Relaxed structures from a DFT study of Sb on Dy's site in Dy2O3 (Ia-3)

They can include metastable forms and reference structures, such as a clean host or a free molecule. Learned potentials proposed many of the starting structures, and made any amorphous part.

A periodic cell (Dy31O48Sb, charge +2), relaxed in r2SCAN:
80
Lattice="0 0 -10.5989 0 10.5989 0 10.5989 0 0" pbc="T T T"
Dy 7.935 2.292 -10.58
Dy 2.658 2.998 -10.552
O 9.255 9.33 -9.769
O 3.83 1.381 -9.559
O 6.815 3.92 -9.562
O 1.494 6.72 -9.557
O 9.764 1.342 -9.333
O 1.27 9.765 -9.254
O 1.04 3.83 -9.221
O 6.347 6.813 -9.244
O 4.185 9.102 -9.235
O 6.72 1.043 -9.107
O 3.922 4.25 -9.103
O 9.232 6.413 -9.105
Dy 5.316 2.659 -8.285
Dy 0.02 7.937 -8.311
Dy 2.998 0.049 -7.941
Dy 2.314 5.316 -7.941
Dy 7.612 5.318 -7.949
Dy 8.305 10.576 -7.94
Dy 0.047 2.659 -7.605
Dy 5.28 7.946 -7.615
O 1.38 1.042 -6.77
O 9.24 4.249 -6.818
O 3.917 6.355 -6.786
O 6.676 9.559 -6.82
O 4.249 1.498 -6.678
O 6.355 3.814 -6.683
O 1.04 6.818 -6.681
O 9.554 9.104 -6.723
O 9.102 1.365 -6.417
O 1.495 3.922 -6.351
O 6.782 6.678 -6.358
O 3.783 9.241 -6.351
Dy 5.297 -0.001 -5.301
Dy 10.597 0 -5.301
Dy 2.659 2.317 -5.284
Dy 7.945 2.985 -5.321
Dy 5.297 5.298 -5.303
Dy 10.596 5.3 -5.303
Dy 2.652 7.613 -5.281
Dy 7.938 8.282 -5.322
O 6.813 1.357 -4.253
O 9.099 6.676 -4.252
O 3.813 3.92 -4.245
O 1.494 9.233 -4.188
O 1.044 1.495 -3.881
O 9.558 3.781 -3.923
O 4.243 6.783 -3.921
O 6.349 9.1 -3.925
O 3.918 1.04 -3.783
O 6.679 4.244 -3.819
O 1.356 6.348 -3.787
O 9.216 9.556 -3.833
Dy 5.318 2.653 -2.99
Dy 10.55 7.938 -3.001
Dy 2.289 0.02 -2.663
Dy 2.985 5.282 -2.654
Dy 8.282 5.28 -2.662
Dy 7.6 10.553 -2.663
Dy 10.575 2.66 -2.293
Dy 5.279 7.939 -2.318
O 1.364 4.185 -1.499
O 6.675 6.35 -1.5
O 3.877 9.556 -1.496
O 6.41 1.495 -1.368
O 4.248 3.783 -1.361
O 9.554 6.769 -1.383
O 9.328 0.831 -1.344
O 0.833 9.252 -1.274
O 9.104 3.878 -1.045
O 3.78 6.679 -1.041
O 6.768 9.218 -1.046
O 1.344 1.272 -0.835
Dy 5.298 5.299 -0.004
Dy 10.598 5.3 -0.003
Dy 7.938 7.602 -0.049
Dy 2.659 8.308 -0.024
Sb 0.004 10.596 -0.003
Dy 5.298 10.598 -0.002

A periodic cell (Dy31O48Sb), relaxed in r2SCAN:
80
Lattice="0 0 -10.5989 0 10.5989 0 10.5989 0 0" pbc="T T T"
Dy 2.66 2.992 -10.591
Dy 7.952 7.596 -10.597
Dy 2.675 8.275 -10.598
Dy 5.316 10.594 -10.596
O 3.814 1.37 -9.554
O 6.803 3.924 -9.558
O 1.506 6.675 -9.547
O 9.059 9.185 -9.488
O 9.568 1.49 -9.237
O 1.056 3.803 -9.224
O 6.347 6.786 -9.227
O 4.263 9.104 -9.221
O 6.687 1.047 -9.104
O 3.935 4.25 -9.103
O 9.236 6.328 -9.102
O 1.363 9.561 -9.11
Dy 5.313 2.647 -8.292
Dy 10.594 7.943 -8.283
Dy 7.617 5.291 -7.951
Dy 3.005 0.006 -7.948
Dy 8.294 0 -7.939
Dy 2.317 5.299 -7.948
Dy 0.016 2.648 -7.604
Dy 5.312 7.947 -7.607
O 1.385 1.042 -6.792
O 9.237 4.249 -6.796
O 3.938 6.342 -6.796
O 6.681 9.553 -6.792
O 4.263 1.492 -6.674
O 6.352 3.798 -6.671
O 1.052 6.791 -6.671
O 9.57 9.101 -6.656
O 9.118 1.375 -6.34
O 1.506 3.922 -6.346
O 6.807 6.669 -6.345
O 3.811 9.225 -6.348
Dy 2.66 2.304 -5.297
Dy 7.959 2.99 -5.298
Dy 0.008 5.296 -5.304
Dy 5.31 5.297 -5.299
Dy 2.659 7.604 -5.303
Dy 7.96 8.287 -5.297
Dy 0.009 10.598 -5.292
Dy 5.307 10.595 -5.301
O 6.799 1.369 -4.26
O 3.812 3.925 -4.255
O 9.111 6.666 -4.257
O 1.508 9.225 -4.261
O 1.06 1.493 -3.921
O 9.566 3.806 -3.929
O 4.263 6.794 -3.928
O 6.35 9.096 -3.931
O 3.937 1.038 -3.806
O 6.681 4.252 -3.802
O 1.381 6.337 -3.809
O 9.236 9.55 -3.795
Dy 5.307 2.647 -2.993
Dy 0.009 7.939 -2.999
Dy 3.002 5.297 -2.65
Dy 2.328 10.586 -2.653
Dy 7.608 10.597 -2.657
Dy 8.301 5.298 -2.649
Dy 0.01 2.658 -2.318
Dy 5.313 7.945 -2.309
O 9.199 1.11 -1.557
O 1.388 4.253 -1.491
O 6.678 6.336 -1.499
O 3.953 9.555 -1.495
O 6.34 1.494 -1.371
O 4.261 3.799 -1.372
O 9.565 6.8 -1.372
O 1.114 9.056 -1.396
O 1.501 1.356 -1.04
O 9.114 3.941 -1.038
O 3.817 6.667 -1.043
O 6.811 9.222 -1.046
Dy 7.959 2.308 -0.015
Dy 0.012 5.301 -0.001
Dy 5.31 5.291 -0.001
Sb 0.006 10.572 -0.018

A periodic cell (Dy31O48Sb, charge -2), relaxed in r2SCAN:
80
Lattice="0 0 -10.5989 0 10.5989 0 10.5989 0 0" pbc="T T T"
Dy 7.939 7.616 -10.58
Dy 2.601 2.964 -10.536
Sb 0.469 0.474 -10.129
O 3.884 1.391 -9.587
O 6.777 3.92 -9.574
O 1.488 6.656 -9.559
O 8.871 9.08 -9.304
O 9.383 1.611 -9.174
O 1.013 3.885 -9.211
O 6.313 6.769 -9.231
O 4.28 9.124 -9.224
O 6.655 1.042 -9.11
O 3.916 4.252 -9.093
O 9.208 6.281 -9.12
O 1.431 9.38 -8.981
Dy 5.31 2.642 -8.311
Dy 10.522 7.939 -8.287
Dy 2.963 0.065 -7.999
Dy 2.289 5.312 -7.961
Dy 7.601 5.274 -7.966
Dy 8.234 10.597 -7.939
Dy 0.065 2.602 -7.637
Dy 5.295 7.962 -7.618
O 9.223 4.247 -6.807
O 3.928 6.346 -6.805
O 6.651 9.552 -6.775
O 1.389 1.015 -6.716
O 4.252 1.508 -6.683
O 6.343 3.796 -6.671
O 1.025 6.777 -6.681
O 9.555 9.09 -6.614
O 6.794 6.662 -6.352
O 3.795 9.225 -6.354
O 9.122 1.377 -6.324
O 1.506 3.916 -6.35
Dy 2.64 2.29 -5.289
Dy 7.96 2.983 -5.307
Dy 5.295 5.296 -5.305
Dy 10.585 5.291 -5.327
Dy 2.634 7.604 -5.327
Dy 7.947 8.283 -5.29
Dy 5.274 10.587 -5.308
Dy 10.583 10.595 -5.282
O 6.77 1.37 -4.286
O 3.794 3.93 -4.256
O 9.087 6.651 -4.279
O 1.48 9.21 -4.323
O 1.04 1.49 -3.945
O 9.549 3.825 -3.95
O 4.248 6.796 -3.939
O 6.322 9.089 -3.949
O 3.919 1.026 -3.822
O 6.661 4.249 -3.806
O 1.369 6.312 -3.833
O 9.216 9.531 -3.783
Dy 5.273 2.635 -2.998
Dy 0.02 7.938 -2.987
Dy 7.616 0.021 -2.66
Dy 8.281 5.311 -2.652
Dy 2.312 10.522 -2.662
Dy 2.983 5.297 -2.639
Dy 10.596 2.662 -2.364
Dy 5.31 7.95 -2.317
O 9.082 1.295 -1.725
O 1.376 4.279 -1.478
O 6.65 6.324 -1.513
O 1.303 8.863 -1.528
O 3.986 9.559 -1.51
O 6.282 1.483 -1.392
O 4.246 3.796 -1.377
O 9.529 6.818 -1.386
O 1.613 1.431 -1.22
O 6.817 9.217 -1.069
O 9.088 3.986 -1.045
O 3.825 6.652 -1.048
Dy 7.937 2.314 -0.078
Dy 5.29 5.275 -0.014
Dy 10.593 5.321 -0.018
Dy 2.661 8.236 -0.002
Dy 5.319 10.585 -0.005

A periodic cell (Dy31O48Sb, charge -1, atomic moments summing to 0.6 μB), relaxed in r2SCAN:
80
Lattice="0 0 -10.5989 0 10.5989 0 10.5989 0 0" pbc="T T T"
Dy 2.627 2.977 -10.586
Dy 7.958 7.63 -10.582
Sb 0.213 0.214 -10.386
O 3.82 1.373 -9.575
O 6.776 3.93 -9.561
O 1.494 6.644 -9.557
O 9.002 9.164 -9.392
O 9.413 1.568 -9.193
O 1.025 3.821 -9.228
O 6.334 6.788 -9.229
O 4.27 9.109 -9.225
O 6.643 1.044 -9.106
O 3.916 4.252 -9.109
O 9.215 6.305 -9.111
O 1.407 9.413 -9.032
Dy 5.293 2.643 -8.304
Dy 10.555 7.926 -8.275
Dy 2.976 0.015 -7.973
Dy 2.296 5.293 -7.958
Dy 7.601 5.287 -7.958
Dy 8.247 -0.001 -7.935
Dy 0.015 2.628 -7.624
Dy 5.299 7.952 -7.612
O 1.372 1.026 -6.78
O 9.225 4.248 -6.802
O 3.927 6.34 -6.806
O 6.656 9.547 -6.781
O 4.251 1.492 -6.684
O 6.339 3.795 -6.673
O 1.04 6.776 -6.67
O 9.551 9.091 -6.631
O 3.798 9.226 -6.353
O 9.108 1.376 -6.33
O 1.491 3.917 -6.349
O 6.797 6.664 -6.345
Dy 2.642 2.297 -5.308
Dy 7.951 2.989 -5.301
Dy 5.295 5.296 -5.305
Dy 10.591 5.3 -5.308
Dy 2.642 7.602 -5.314
Dy 7.952 8.286 -5.287
Dy 5.292 10.592 -5.301
Dy 10.589 10.594 -5.297
O 6.787 1.372 -4.266
O 3.794 3.928 -4.261
O 9.101 6.669 -4.259
O 1.489 9.216 -4.296
O 1.043 1.495 -3.957
O 9.546 3.82 -3.944
O 4.255 6.798 -3.937
O 6.342 9.102 -3.932
O 3.93 1.04 -3.825
O 6.663 4.256 -3.804
O 1.371 6.335 -3.813
O 9.228 9.549 -3.786
Dy 5.286 2.643 -2.999
Dy 0.018 7.959 -2.971
Dy 2.325 10.556 -2.675
Dy 7.629 0.019 -2.642
Dy 2.988 5.3 -2.649
Dy 8.285 5.314 -2.648
Dy 10.597 2.666 -2.353
Dy 5.313 7.953 -2.315
O 9.163 1.209 -1.598
O 1.375 4.271 -1.492
O 6.668 6.343 -1.499
O 3.969 9.553 -1.51
O 6.304 1.491 -1.385
O 4.247 3.799 -1.375
O 9.547 6.815 -1.372
O 1.208 9.003 -1.438
O 1.567 1.408 -1.188
O 3.819 6.657 -1.054
O 6.815 9.229 -1.053
O 9.09 3.97 -1.049
Dy 7.925 2.326 -0.045
Dy 5.299 5.293 -0.009
Dy 10.593 5.305 -0.011
Dy 2.664 8.248 -0.003
Dy 5.304 10.59 -0.007

A periodic cell (Dy31O48Sb, charge +1, atomic moments summing to 0.9 μB), relaxed in r2SCAN:
80
Lattice="0 0 -10.5989 0 10.5989 0 10.5989 0 0" pbc="T T T"
Dy 7.938 2.303 -10.594
Dy 2.658 2.998 -10.574
O 3.817 1.377 -9.556
O 6.804 3.925 -9.56
O 1.494 6.694 -9.556
O 9.159 9.271 -9.64
O 9.637 1.439 -9.273
O 1.044 3.818 -9.224
O 6.344 6.803 -9.237
O 4.223 9.104 -9.231
O 1.326 9.637 -9.162
O 6.693 1.045 -9.106
O 3.926 4.254 -9.101
O 9.228 6.374 -9.107
Dy 5.308 2.655 -8.29
Dy 0.005 7.938 -8.298
Dy 2.998 0.027 -7.942
Dy 2.31 5.309 -7.946
Dy 7.609 5.308 -7.95
Dy 8.295 10.592 -7.941
Dy 0.026 2.659 -7.602
Dy 5.289 7.947 -7.613
O 1.376 1.045 -6.783
O 9.233 4.253 -6.806
O 3.922 6.35 -6.793
O 6.673 9.557 -6.808
O 4.253 1.5 -6.674
O 6.349 3.809 -6.678
O 1.041 6.805 -6.676
O 9.552 9.103 -6.697
O 9.103 1.37 -6.377
O 6.788 6.675 -6.352
O 1.499 3.927 -6.346
O 3.794 9.234 -6.348
Dy 5.298 0 -5.302
Dy 10.597 0 -5.302
Dy 2.654 2.311 -5.292
Dy 7.946 2.988 -5.311
Dy 5.298 5.299 -5.302
Dy 10.598 5.299 -5.302
Dy 2.65 7.61 -5.293
Dy 7.942 8.287 -5.312
O 6.802 1.364 -4.256
O 3.808 3.923 -4.252
O 9.098 6.671 -4.257
O 1.493 9.229 -4.227
O 1.044 1.495 -3.907
O 9.556 3.793 -3.928
O 4.248 6.789 -3.926
O 6.343 9.098 -3.93
O 3.924 1.042 -3.796
O 6.674 4.249 -3.812
O 1.363 6.345 -3.798
O 9.22 9.553 -3.82
Dy 5.307 2.651 -2.992
Dy 10.571 7.939 -3.001
Dy 2.302 0.007 -2.663
Dy 2.987 5.29 -2.654
Dy 8.286 5.288 -2.658
Dy 7.599 10.572 -2.662
Dy 10.59 2.66 -2.305
Dy 5.287 7.943 -2.314
O 1.369 4.224 -1.497
O 6.67 6.344 -1.502
O 3.903 9.553 -1.498
O 9.27 0.961 -1.442
O 6.373 1.495 -1.373
O 4.252 3.795 -1.367
O 9.552 6.781 -1.38
O 0.96 9.159 -1.33
O 1.438 1.327 -0.964
O 9.102 3.904 -1.048
O 3.792 6.673 -1.044
O 6.78 9.221 -1.048
Sb -0.001 0 -0.002
Dy 5.298 0 -0.003
Dy 5.298 5.299 -0.003
Dy 10.597 5.299 -0.003
Dy 7.938 7.6 -0.029
Dy 2.659 8.295 -0.009

A periodic cell (Dy31O48Sb, charge +2), relaxed in r2SCAN:
80
Lattice="0 0 -10.5989 0 10.5989 0 10.5989 0 0" pbc="T T T"
Dy 7.961 7.626 -10.594
O 6.785 3.935 -9.549
O 1.495 6.719 -9.543
O 9.172 9.242 -9.55
O 3.588 1.28 -9.395
O 9.548 1.505 -9.228
O 1.029 3.831 -9.234
O 6.302 6.841 -9.233
O 6.65 1.057 -9.111
O 3.921 4.228 -9.111
O 9.217 6.371 -9.082
O 4.193 9.292 -9.094
O 1.538 9.681 -8.965
Dy 5.311 2.672 -8.297
Dy 0.007 7.943 -8.271
Sb 3.017 0 -7.951
Dy 8.297 0 -7.95
Dy 2.305 5.3 -7.952
Dy 7.611 5.3 -7.952
Dy 0.006 2.657 -7.632
Dy 5.31 7.925 -7.606
O 1.539 0.92 -6.939
O 4.193 1.307 -6.808
O 9.217 4.231 -6.82
O 3.92 6.369 -6.791
O 6.649 9.539 -6.793
O 6.303 3.759 -6.67
O 1.029 6.769 -6.669
O 9.549 9.094 -6.674
O 3.588 9.318 -6.508
O 9.172 1.358 -6.352
O 1.495 3.881 -6.361
O 6.785 6.663 -6.354
Dy 2.668 2.295 -5.303
Dy 7.962 2.974 -5.309
Dy 5.295 5.302 -5.292
Dy 10.588 5.277 -5.299
Dy 2.603 7.589 -5.297
Dy 7.96 8.271 -5.301
Dy 0.013 10.548 -5.3
Dy 5.336 10.577 -5.274
O 6.785 1.346 -4.286
O 3.798 3.911 -4.269
O 9.113 6.669 -4.25
O 1.507 9.214 -4.226
O 1.064 1.5 -3.992
O 9.542 3.792 -3.937
O 4.242 6.809 -3.935
O 6.343 9.098 -3.929
O 3.94 1.036 -3.838
O 6.671 4.243 -3.815
O 1.371 6.336 -3.815
O 9.245 9.558 -3.816
Dy 5.3 2.657 -2.996
Dy 0.003 7.938 -2.97
Dy 2.323 0.001 -2.653
Dy 7.627 0.001 -2.653
Dy 2.989 5.3 -2.651
Dy 8.282 5.299 -2.651
Dy 0.001 2.66 -2.333
Dy 5.299 7.942 -2.309
O 9.245 1.04 -1.487
O 1.37 4.262 -1.489
O 6.67 6.357 -1.489
O 3.94 9.563 -1.468
O 6.343 1.501 -1.375
O 4.242 3.79 -1.369
O 9.541 6.807 -1.366
O 1.064 9.099 -1.312
O 1.507 1.385 -1.078
O 9.113 3.93 -1.052
O 3.799 6.689 -1.034
O 6.785 9.254 -1.019
Dy 5.334 0.022 -0.031
Dy 0.014 0.051 -0.003
Dy 7.959 2.328 -0.003
Dy 2.603 3.01 -0.006
Dy 5.296 5.296 -0.012
Dy 10.588 5.322 -0.005
Dy 2.668 8.304 -0.003

A periodic cell (Dy31O48Sb), relaxed in r2SCAN:
80
Lattice="0 0 -10.5989 0 10.5989 0 10.5989 0 0" pbc="T T T"
O 3.81 1.397 -9.61
O 6.789 3.932 -9.561
O 1.487 6.68 -9.56
O 9.101 9.231 -9.56
O 4.272 9.068 -9.259
O 9.547 1.504 -9.236
O 1.031 3.814 -9.235
O 6.341 6.798 -9.228
O 6.668 1.048 -9.109
O 3.917 4.263 -9.11
O 9.221 6.349 -9.107
O 1.367 9.559 -9.11
Dy 5.293 2.654 -8.302
Dy 10.586 7.945 -8.291
Sb 2.957 0 -7.964
Dy 8.288 0.005 -7.955
Dy 2.3 5.304 -7.955
Dy 7.597 5.305 -7.955
Dy 10.585 2.665 -7.618
Dy 5.294 7.953 -7.603
O 1.36 1.053 -6.8
O 9.221 4.262 -6.804
O 3.916 6.344 -6.798
O 6.668 9.561 -6.802
O 6.343 3.814 -6.683
O 1.031 6.796 -6.675
O 9.549 9.106 -6.675
O 4.283 1.549 -6.643
O 9.098 1.378 -6.351
O 1.487 3.931 -6.351
O 6.787 6.677 -6.348
O 3.816 9.204 -6.294
Dy 5.295 0.011 -5.307
Dy 10.586 0 -5.295
Dy 2.648 2.318 -5.301
Dy 7.941 2.997 -5.306
Dy 5.292 5.3 -5.306
Dy 10.588 5.302 -5.303
Dy 2.637 7.599 -5.294
Dy 7.94 8.296 -5.304
O 6.796 1.38 -4.255
O 3.795 3.932 -4.258
O 9.093 6.676 -4.259
O 1.483 9.229 -4.258
O 1.036 1.5 -3.932
O 9.544 3.807 -3.934
O 4.248 6.793 -3.929
O 6.343 9.11 -3.931
O 3.92 1.052 -3.802
O 6.663 4.259 -3.81
O 1.359 6.344 -3.802
O 9.22 9.559 -3.808
Dy 5.294 2.653 -2.994
Dy 10.589 7.953 -2.995
Dy 2.301 0.005 -2.655
Dy 7.599 0.005 -2.657
Dy 2.986 5.303 -2.655
Dy 8.281 5.303 -2.655
Dy 10.589 2.658 -2.317
Dy 5.295 7.954 -2.318
O 9.22 1.05 -1.503
O 1.36 4.263 -1.507
O 6.664 6.349 -1.501
O 3.921 9.556 -1.507
O 6.341 1.499 -1.378
O 4.249 3.813 -1.38
O 9.544 6.801 -1.377
O 1.036 9.109 -1.377
O 1.483 1.381 -1.053
O 9.093 3.933 -1.051
O 3.796 6.675 -1.052
O 6.794 9.229 -1.054
Dy 5.297 0 -0.006
Dy 10.583 0.015 -0.018
Dy 7.939 2.315 -0.006
Dy 2.636 3.009 -0.015
Dy 5.292 5.307 -0.004
Dy 10.588 5.307 -0.007
Dy 7.94 7.613 -0.005
Dy 2.646 8.288 -0.016

A periodic cell (Dy31O48Sb, charge +1, atomic moments summing to 0.9 μB), relaxed in r2SCAN:
80
Lattice="0 0 -10.5989 0 10.5989 0 10.5989 0 0" pbc="T T T"
O 6.784 3.936 -9.559
O 1.488 6.702 -9.554
O 9.135 9.24 -9.556
O 3.709 1.332 -9.5
O 9.545 1.507 -9.232
O 1.03 3.822 -9.236
O 6.321 6.819 -9.231
O 4.222 9.169 -9.184
O 6.655 1.055 -9.112
O 3.916 4.246 -9.111
O 9.216 6.363 -9.095
O 1.448 9.629 -9.037
Dy 5.3 2.665 -8.298
Dy 10.596 7.948 -8.285
Sb 2.994 0.002 -7.956
Dy 8.286 0.005 -7.954
Dy 2.3 5.305 -7.955
Dy 7.601 5.304 -7.955
Dy 10.596 2.661 -7.625
Dy 5.299 7.943 -7.61
O 1.447 0.981 -6.872
O 9.217 4.248 -6.814
O 3.915 6.362 -6.797
O 6.655 9.553 -6.799
O 4.225 1.444 -6.722
O 6.322 3.791 -6.679
O 1.029 6.787 -6.674
O 9.546 9.102 -6.678
O 9.136 1.369 -6.353
O 1.489 3.908 -6.358
O 6.784 6.673 -6.352
O 3.712 9.275 -6.404
Dy 5.309 -0.001 -5.295
Dy 2.654 2.312 -5.299
Dy 7.948 2.985 -5.313
Dy 5.29 5.305 -5.304
Dy 10.586 5.292 -5.305
Dy 2.618 7.598 -5.298
Dy 7.947 8.288 -5.305
Dy 10.598 10.574 -5.3
O 6.786 1.367 -4.272
O 3.795 3.926 -4.265
O 9.101 6.675 -4.257
O 1.493 9.223 -4.245
O 1.044 1.501 -3.964
O 9.539 3.803 -3.938
O 4.243 6.804 -3.934
O 6.338 9.106 -3.934
O 3.925 1.046 -3.82
O 6.664 4.253 -3.816
O 1.363 6.343 -3.813
O 9.229 9.561 -3.813
Dy 5.293 2.654 -2.998
Dy 10.592 7.947 -2.984
Dy 2.307 0.005 -2.656
Dy 7.607 0.005 -2.656
Dy 2.982 5.304 -2.655
Dy 8.279 5.305 -2.656
Dy 10.592 2.661 -2.327
Dy 5.292 7.955 -2.313
O 9.229 1.048 -1.497
O 1.362 4.265 -1.498
O 6.664 6.356 -1.496
O 3.925 9.563 -1.49
O 6.337 1.502 -1.377
O 4.243 3.805 -1.376
O 9.538 6.806 -1.373
O 1.045 9.106 -1.346
O 1.492 1.386 -1.066
O 9.101 3.933 -1.053
O 3.794 6.684 -1.046
O 6.785 9.243 -1.038
Dy 5.308 0.012 -0.017
Dy 10.597 0.035 -0.011
Dy 7.946 2.321 -0.005
Dy 2.619 3.01 -0.012
Dy 5.289 5.305 -0.007
Dy 10.585 5.317 -0.006
Dy 7.947 7.625 0.001
Dy 2.654 8.298 -0.012

A periodic cell (Dy31O48Sb, charge -1, atomic moments summing to 0.6 μB), relaxed in r2SCAN:
80
Lattice="0 0 -10.5989 0 10.5989 0 10.5989 0 0" pbc="T T T"
Dy 7.976 7.643 -10.591
Dy 2.679 8.272 -10.595
Sb 0.153 0.179 -10.496
O 3.816 1.379 -9.586
O 6.782 3.946 -9.57
O 1.509 6.64 -9.58
O 9.017 9.182 -9.394
O 9.397 1.584 -9.198
O 1.045 3.812 -9.247
O 6.351 6.8 -9.239
O 4.304 9.118 -9.24
O 6.641 1.053 -9.114
O 3.924 4.257 -9.126
O 9.227 6.313 -9.125
O 1.442 9.379 -9.012
Dy 5.297 2.652 -8.314
Dy 10.576 7.937 -8.284
Dy 2.979 0.002 -7.992
Dy 2.31 5.301 -7.975
Dy 7.613 5.299 -7.968
Dy 8.262 0.021 -7.943
Dy 0.01 2.635 -7.649
Dy 5.317 7.965 -7.62
O 1.385 1.045 -6.81
O 9.239 4.265 -6.812
O 3.942 6.35 -6.822
O 6.673 9.559 -6.785
O 4.263 1.501 -6.696
O 6.35 3.806 -6.687
O 1.056 6.783 -6.683
O 9.565 9.104 -6.642
O 1.502 3.928 -6.369
O 6.816 6.678 -6.351
O 3.819 9.237 -6.357
O 9.123 1.388 -6.332
Dy 0.01 0.008 -5.315
Dy 5.311 0.01 -5.314
Dy 2.658 2.316 -5.329
Dy 7.965 3.006 -5.315
Dy 0.012 5.311 -5.32
Dy 5.31 5.31 -5.318
Dy 2.66 7.612 -5.329
Dy 7.971 8.304 -5.295
O 6.811 1.386 -4.271
O 3.81 3.943 -4.276
O 9.127 6.692 -4.264
O 1.506 9.226 -4.304
O 1.057 1.512 -3.987
O 9.558 3.835 -3.956
O 4.276 6.815 -3.95
O 6.371 9.128 -3.93
O 3.949 1.06 -3.84
O 6.679 4.275 -3.817
O 1.389 6.352 -3.822
O 9.249 9.569 -3.794
Dy 5.306 2.66 -3.014
Dy 0.037 7.978 -2.977
Dy 3.008 5.316 -2.662
Dy 8.303 5.331 -2.662
Dy 2.351 10.577 -2.699
Dy 7.653 0.033 -2.642
Dy 0.027 2.685 -2.368
Dy 5.329 7.968 -2.323
O 9.229 1.198 -1.554
O 1.388 4.29 -1.513
O 6.686 6.357 -1.507
O 3.982 9.564 -1.523
O 6.335 1.508 -1.4
O 4.265 3.813 -1.39
O 9.568 6.824 -1.382
O 1.212 9.055 -1.423
O 1.587 1.428 -1.24
O 9.103 3.975 -1.069
O 3.833 6.676 -1.067
O 6.83 9.245 -1.062
Dy 5.316 0.008 -0.019
Dy 7.932 2.348 -0.041
Dy 2.638 2.975 -0.021
Dy 0.009 5.311 -0.019
Dy 5.306 5.31 -0.019
